Crystal record: LaMnRuP2 (C2)

This crystal was derived from LaMnRuP2 (I-4m2) by rearranging the Mn and Ru atoms into a pattern of space group C2.

Structure relaxed by r2SCAN in the program VASP. Also run on that structure: the hybrid HSE06 (VASP). Relaxed separately: PBEsol (GPAW).

Computing times, on virtual CPUs of a shared Intel Xeon server
Method | k-points | One run
r2SCAN (VASP) | 6×6×6 | not given
r2SCAN (GPAW) | 6×6×6 | 2.6 h on 8 CPUs
PBEsol (GPAW) | 6×6×6 | 39 min on 8 CPUs
HSE06 (VASP) | 6×6×6 | not given
PBEsol+DMFT (w2dynamics) | 8×6×8 | not given
One run is the wall time to compute the 15-atom cell from scratch, at fixed geometry with those k-points, plus any analysis of its bands, orbitals and charges, which differs between methods. HSE06 (VASP) takes its exact exchange from every second k-point along each axis. DMFT's k-points and times are for primitive cells, which can have fewer atoms, and one run covers its bands and all the iterations of its loop.

The properties listed below are for a state with no moment on Mn. The formation energy's elemental references include antiferromagnetic fcc Mn and orthorhombic P. HSE06 tends to make a metal's bands too wide and its moments too large, so a GGA is often nearer to measurement. The density of states is a broadened average over interpolated bands, and can be 20% or more from the value at the Fermi level itself.

{"space_group": "C2 (No. 5)", "abc_angstrom": [5.645, 16.947, 5.992], "angles": [90, 118.02, 90], "sites": [["P", "4c", 0.1608, 0.1635, 0.3025], ["P", "4c", 0.1387, 0.83, 0.2956], ["P", "4c", 0.15, 0.5065, 0.2994], ["Mn", "2b", 0, 0.0844, 0.5], ["Mn", "2b", 0, 0.7487, 0.5], ["Ru", "2b", 0, 0.4171, 0.5], ["Mn", "2b", 0, 0.5835, 0.5], ["Ru", "2b", 0, 0.2486, 0.5], ["Ru", "2b", 0, 0.9178, 0.5], ["La", "2a", 0, 0.0025, 0], ["La", "2a", 0, 0.6655, 0], ["La", "2a", 0, 0.3319, 0]]}

At 0 K, the machine-learned potential SevenNet-l3i5 finds no imaginary vibration in a supercell of 60 atoms.

Property | r2SCAN | HSE06 | PBEsol
Formation energy (eV/atom) | −0.995 | n/a | −1.036
Volume per atom (Å³) | 16.87 | n/a | 16.18
Density of states within 0.4 eV of E_F (states/eV per atom) | 0.63 | 0.42 | 0.63

It has no band gap in r2SCAN, and the states at the Fermi level are mainly Mn d and Ru d. It has none in HSE06 either. Dynamical mean-field theory (PBEsol+DMFT in w2dynamics; U = 6 eV and J = 0.76 eV on Mn d; U = 4.7 eV and J = 0.62 eV on Ru d; a static U of 2 eV on P p; no 4f states) describes the paramagnet at 600 K. Such results depend on U and J, and some true Mott insulators stay metals. The paramagnet is a Fermi liquid. It has a mass enhancement of 1.3 and no large unscreened d moment.